Relaxed structures: Sn2GeSi3N8

One point defect at a time was put into Sn2GeSi3N8: N vacancy (site 2 of 8); Si vacancy (site 2 of 3); Sn vacancy (site 2 of 2). The perfect cell has 28 atoms. Its lattice was held, and the atoms relaxed.

A neutral N vacancy (site 2 of 8) in Sn2GeSi3N8 (Pm), 28-atom cell, spin-polarized, relaxed in PBE (Quantum ESPRESSO):
27
Lattice="0 -6.2248 0 8.1776 0 0.1117 -3.9919 3.1124 7.0513" pbc="T T T"
N 5.475 -3.104 0.313
N 5.475 -0.008 0.313
Si 5.471 -4.669 1.163
Si 5.536 -1.556 1.234
Si 2.54 -4.669 1.632
Si 2.523 -1.556 1.662
N 7.023 -1.556 2.129
N 6.863 -4.669 2.215
N 1.793 -3.13 2.154
N 1.793 0.017 2.154
N 4.146 -1.556 2.288
Sn -0.225 -3.126 2.864
Sn -0.225 0.013 2.864
Sn 4.289 1.556 4.059
Sn 4.366 -1.556 4.352
N 5.492 -3.151 4.772
N 5.492 0.039 4.772
N 0.139 -3.111 4.882
N 0.139 -0.001 4.882
N 2.499 -1.556 5.226
N 2.524 1.556 5.304
Si 1.719 -3.131 5.612
Si 1.719 0.019 5.612
Ge -1.379 -3.129 5.942
Ge -1.379 0.017 5.942
N -1.497 -1.556 6.946
N -1.454 1.556 6.982

A neutral Si vacancy (site 2 of 3) in Sn2GeSi3N8 (Pm), 28-atom cell, spin-polarized, relaxed in PBE (Quantum ESPRESSO):
27
Lattice="0 -6.2248 0 8.1776 0 0.1117 -3.9919 3.1124 7.0513" pbc="T T T"
N 5.442 0 0.324
N 5.301 -3.112 0.464
Si 5.488 -4.672 1.225
Si 5.488 -1.553 1.225
Si 2.459 -4.67 1.637
Si 2.459 -1.555 1.637
N 6.968 -4.679 2.121
N 1.709 -3.112 2.111
N 6.968 -1.545 2.121
N 1.708 0 2.075
N 4.08 -4.7 2.261
N 4.08 -1.525 2.261
Sn -0.271 -3.112 2.824
Sn -0.231 0 2.826
Sn 4.357 -1.56 4.295
Sn 4.357 1.56 4.295
N -2.57 -3.112 4.56
N 0.216 0 4.842
N 5.531 0 4.774
N 0.164 -3.112 4.857
N 2.613 -1.68 5.316
N 2.613 1.68 5.316
Si 1.719 -3.112 5.645
Ge -1.356 -3.112 5.949
Ge -1.292 0 5.95
N -1.478 -1.558 6.943
N -1.478 1.558 6.943

A neutral Sn vacancy (site 2 of 2) in Sn2GeSi3N8 (Pm), 28-atom cell, spin-polarized, relaxed in PBE (Quantum ESPRESSO):
27
Lattice="0 -6.2248 0 8.1776 0 0.1117 -3.9919 3.1124 7.0513" pbc="T T T"
N 5.551 -3.112 0.308
N 5.449 0 0.297
Si 5.511 -4.688 1.227
Si 5.511 -1.537 1.227
Si 2.45 -4.65 1.657
Si 2.45 -1.575 1.657
N 7.012 -4.632 2.035
N 7.012 -1.592 2.035
N 4.099 -4.641 2.243
N 1.724 -3.112 2.166
N 4.099 -1.584 2.243
N 1.902 0 2.182
Sn -0.236 -3.112 2.886
Sn 4.36 -1.566 4.266
Sn 4.36 1.566 4.266
N 5.527 -3.112 4.768
N 5.43 0 4.837
N 0.124 -3.112 4.913
N 0.163 0 4.932
N 2.511 -1.566 5.196
N 2.511 1.566 5.196
Si 1.715 -3.112 5.619
Si 1.761 0 5.603
Ge -1.383 0 5.941
Ge -1.379 -3.112 5.998
N -1.516 -1.545 6.966
N -1.516 1.545 6.966
